Crystal record: In10Sb3PAs6 (P1)

In10Sb3PAs6 was modelled from In5P2As3 (C2; itself made from InAs by substitution) by replacing 75% of the P by Sb in an ordered pattern.

Method
Structure relaxed by PBEsol in the program VASP. Relaxed separately: the machine-learned potential PET-MAD-S 1.6.

Computing times, on virtual CPUs of a shared server
Method | k-points | One run
PBEsol (VASP) | 4×2×2 | 2.5 min on 4 CPUs
rSCAN (VASP) | 4×2×2 | 5.1 min on 8 CPUs
B3LYP (VASP) | 2×1×1 | 4.7 min on 2 CPUs
PET-MAD-S 1.6 | n/a | under 1 s on 1 CPU
One run is the wall time to compute the 20-atom cell from scratch, at fixed geometry with those k-points, plus any analysis of its bands, orbitals and charges, which differs between methods.

The formation energy's elemental references include orthorhombic P.

Properties
Method | Formation energy (eV/atom) | Volume per atom (Å³) | Bulk modulus (GPa)
PBEsol | −0.146 | 29.78 | n/a
PET-MAD-S 1.6 | −0.319 | 29.93 | 52

It has no band gap in PBEsol.

Stability
At 0 K, PET-MAD-S 1.6 finds no imaginary vibration in a supercell of 40 atoms. Its PBEsol energy of mixing from In5P2As3 and In5Sb2As3 in the C2 structure is +6 meV/atom.

Structure
The crystal is triclinic (P1). Its primitive cell in fractional coordinates:
a, b, c = 6.219, 9.783, 9.789 Å; α, β, γ = 89.89°, 89.99°, 90°
Sb 0.0012 0.4057 0.1991
Sb 0.499 0.8962 0.7005
Sb 0.4999 0.0962 0.3005
P 0.9994 0.5964 0.8
As 0.9997 0.9973 0.997
As 0.5016 0.5029 0.5085
As 0.0025 0.7928 0.3978
As 0.4993 0.3051 0.8946
As 0.9987 0.2057 0.6071
As 0.5008 0.7017 0.0949
In 0.7467 0.3052 0.414
In 0.2305 0.7898 0.9036
In 0.7707 0.6899 0.6013
In 0.252 0.1966 0.0858
In 0.2769 0.6074 0.304
In 0.7527 0.1079 0.8048
In 0.7417 0.507 0.9872
In 0.2195 0.9999 0.5011
In 0.2446 0.406 0.7029
In 0.7626 0.8903 0.1951